Relaxed structures: CrSb2

A uniaxial stress strained CrSb2 along [010]. Positive strain is tensile. The atoms and the rest of the lattice relaxed, so that the only stress is the imposed one.

CrSb2 (Pnn2), -1.2% uniaxial strain along [010], spin-polarized, relaxed in PBEsol (VASP):
{"group": "Pnn2", "cell": {"a": 5.977, "b": 6.719, "c": 3.254}, "sites": [["Cr", "2a", 0, 0, 0.9974], ["Sb", "4c", 0.1847, 0.3623, 0.0013]]}

CrSb2 (Pnn2), -2.4% uniaxial strain along [010], spin-polarized, relaxed in PBEsol (VASP):
{"group": "Pnn2", "cell": {"a": 6.008, "b": 6.638, "c": 3.258}, "sites": [["Cr", "2a", 0, 0, 0.9972], ["Sb", "4c", 0.1858, 0.3633, 0.0014]]}

CrSb2 (Pnn2), -3.6% uniaxial strain along [010], spin-polarized, relaxed in PBEsol (VASP):
{"group": "Pnn2", "cell": {"a": 6.044, "b": 6.556, "c": 3.257}, "sites": [["Cr", "2a", 0, 0, 0.9971], ["Sb", "4c", 0.1871, 0.3643, 0.0015]]}

CrSb2 (Pnn2), -3.6% uniaxial strain along [010], other dimensions held, spin-polarized, relaxed in PBEsol (VASP):
{"group": "Pnn2", "cell": {"a": 5.946, "b": 6.556, "c": 3.252}, "sites": [["Cr", "2a", 0, 0, 0.9973], ["Sb", "4c", 0.1868, 0.363, 0.0014]]}
